Relaxed structures: AlF3

In AlF3, every Al atom was replaced by Sc, Ga or In. Each began in the structure of AlF3, and the atoms and the lattice relaxed within its symmetry.

GaF3 (R-3c), held on the lattice of AlF3, relaxed in PBE (VASP):
{"group": "R-3c", "cell": {"a": 5.053, "c": 12.612}, "sites": [["F", "18e", 0, 0.3725, 0.75], ["Ga", "6b", 0, 0, 0]]}
